Orthorhombic Ta6WCo5 from first principles

Ta6WCo5 was derived from Ti6WCo5 (Immm) by replacing Ti by Ta.

Method
We optimised the atoms and lattice with plane-wave PBEsol in VASP, keeping the symmetry. We then ran r2SCAN (VASP) on the result. For comparison we relaxed it with the machine-learned potential MACE-MPA-0.

Computing times, on virtual CPUs of a shared Intel Xeon server
Method | k-points | One run
PBEsol (VASP) | 7×7×7 | not given
r2SCAN (VASP) | 7×7×7 | not given
MACE-MPA-0 | n/a | under 1 s on 1 CPU
PBEsol+DMFT (w2dynamics) | 8×8×8 | 12 min on 16 CPUs
One run is the wall time to compute the 12-atom cell from scratch, at fixed geometry with those k-points, plus any analysis of its bands, orbitals and charges, which differs between methods. DMFT's k-points and times are for primitive cells, which can have fewer atoms, and one run covers its bands and all the iterations of its loop.

The density of states is a broadened average over interpolated bands, and can be 20% or more from the value at the Fermi level itself. Bulk Ta6WCo5 was computed with parallel spins. At its relaxed geometry under PBEsol, one antiparallel start ends about 25 meV per magnetic atom lower, so the moment, gap and stability given are not the ground state's.

Structure
data_Ta6WCo5
_symmetry_space_group_name_H-M 'Immm'
_symmetry_Int_Tables_number 71
_cell_length_a 4.354
_cell_length_b 6.137
_cell_length_c 13.012
_cell_angle_alpha 90
_cell_angle_beta 90
_cell_angle_gamma 90
loop_
_atom_site_label
_atom_site_fract_x
_atom_site_fract_y
_atom_site_fract_z
Ta1 0 0.2555 0
Ta2 0 0.2476 0.3314
Co1 0 0 0.5
Co2 0 0 0.1672
Co3 0 0.5 0.1668
W1 0.5 0 0

Stability
At 0 K, MACE-MPA-0 finds it unstable, with imaginary vibration at the zone centre (down to 78i cm⁻¹).

Properties
Property | PBEsol | MACE-MPA-0 | r2SCAN
Formation energy (eV/atom) | −0.087 | −0.094 | n/a
Spin moment per atom (μB) | 0.62 | n/a | 0.71
Volume per atom (Å³) | 14.49 | 14.77 | n/a
Density of states within 0.4 eV of E_F (states/eV per atom) | 0.98 | n/a | 0.47

It has no band gap in PBEsol, and the states at the Fermi level are mainly Co d and Ta d. Dynamical mean-field theory (PBEsol+DMFT in w2dynamics; U = 7.3 eV and J = 0.88 eV on Co d) describes the paramagnet at 600 K. Such results depend on U and J. The paramagnet is a metal whose quasiparticles are damped, so its mass enhancement is rough. It has a mass enhancement of 2.0 and unscreened d moments of up to 0.8 μB.